Relaxed structures: BiOCl

In BiOCl, every Cl atom was replaced by Br or I. Each began in the structure of BiOCl, and the atoms and the lattice relaxed within its symmetry.

BiOCl (P4/nmm), relaxed in PBE+D3(BJ) (VASP):
{"group": "P4/nmm", "origin": 2, "cell": {"a": 3.907, "c": 7.328}, "sites": [["Bi", "2c", 0.25, 0.25, 0.8264], ["Cl", "2c", 0.25, 0.25, 0.3545], ["O", "2a", 0.25, 0.75, 0]]}

BiOCl (P4/nmm), relaxed in r2SCAN+rVV10 (VASP):
{"group": "P4/nmm", "origin": 2, "cell": {"a": 3.886, "c": 7.355}, "sites": [["Bi", "2c", 0.25, 0.25, 0.8291], ["Cl", "2c", 0.25, 0.25, 0.3512], ["O", "2a", 0.25, 0.75, 0]]}

BiOBr (P4/nmm), relaxed in PBE+D3(BJ) (VASP):
{"group": "P4/nmm", "origin": 2, "cell": {"a": 3.936, "c": 8.109}, "sites": [["Bi", "2c", 0.25, 0.25, 0.8442], ["Br", "2c", 0.25, 0.25, 0.3462], ["O", "2a", 0.25, 0.75, 0]]}

BiOI (P4/nmm), relaxed in PBE+D3(BJ) (VASP):
{"group": "P4/nmm", "origin": 2, "cell": {"a": 4.002, "c": 9.117}, "sites": [["Bi", "2c", 0.25, 0.25, 0.8641], ["I", "2c", 0.25, 0.25, 0.3364], ["O", "2a", 0.25, 0.75, 0]]}

BiOI (P4/nmm), relaxed in r2SCAN+rVV10 (VASP):
{"group": "P4/nmm", "origin": 2, "cell": {"a": 3.992, "c": 9.239}, "sites": [["Bi", "2c", 0.25, 0.25, 0.868], ["I", "2c", 0.25, 0.25, 0.331], ["O", "2a", 0.25, 0.75, 0]]}

BiOBr (P4/nmm), held on the lattice of BiOCl, relaxed in PBE+D3(BJ) (VASP):
{"group": "P4/nmm", "origin": 2, "cell": {"a": 3.907, "c": 7.328}, "sites": [["Bi", "2c", 0.25, 0.25, 0.8298], ["Br", "2c", 0.25, 0.25, 0.3629], ["O", "2a", 0.25, 0.75, 0]]}
